HfVS4 (R-3m)

HfVS4 was derived from HfTiO4 (R-3m; itself made from HfO2 by substitution) by replacing Ti by V, then replacing O by S.

Method
Quantum ESPRESSO relaxed the cell in PBEsol, with GBRV 1.5 ultrasoft PBEsol pseudopotentials, cutoffs of 45 Ry for the orbitals and 360 Ry for the density, and Gaussian smearing of 0.1 eV.

Computing times, on virtual CPUs of a shared server
Method | k-points | One run
PBEsol (Quantum ESPRESSO) | 10×10×10 | 2.7 min on 8 CPUs
One run is the wall time to compute the 6-atom cell from scratch, at fixed geometry with those k-points, plus any analysis of its bands, orbitals and charges, which differs between methods.

A machine-learned potential finds that this structure, once disturbed, distorts and gains at least 243 meV per atom. The formation energy's elemental references include the S8 molecule. The density of states is a broadened average over interpolated bands, and can be 20% or more from the value at the Fermi level itself. Bulk HfVS4 was computed with parallel spins. At its relaxed geometry under PBEsol, one antiparallel start ends about 45 meV per magnetic atom higher, and no other order was tried.

Structure
The crystal is trigonal (R-3m). Its primitive cell in POSCAR format:
HfVS4
1.0
2.0727 3.59 0
-2.0727 3.59 0
0 -2.3933 7.0677
S V Hf
4 1 1
Direct
0.8835 0.8835 0.6505
0.6315 0.6315 0.8945
0.3685 0.3685 0.1055
0.1165 0.1165 0.3495
0 0 0
0.5 0.5 0.5

Properties
Formation energy (eV/atom): PBEsol gives −0.929
Spin moment per atom (μB): PBEsol gives 0.29
Volume per atom (Å³): PBEsol gives 17.53
Density of states at E_F (states/eV per atom): PBEsol gives 0.47

It has no band gap in PBEsol, and the states at the Fermi level are mainly V d and S p.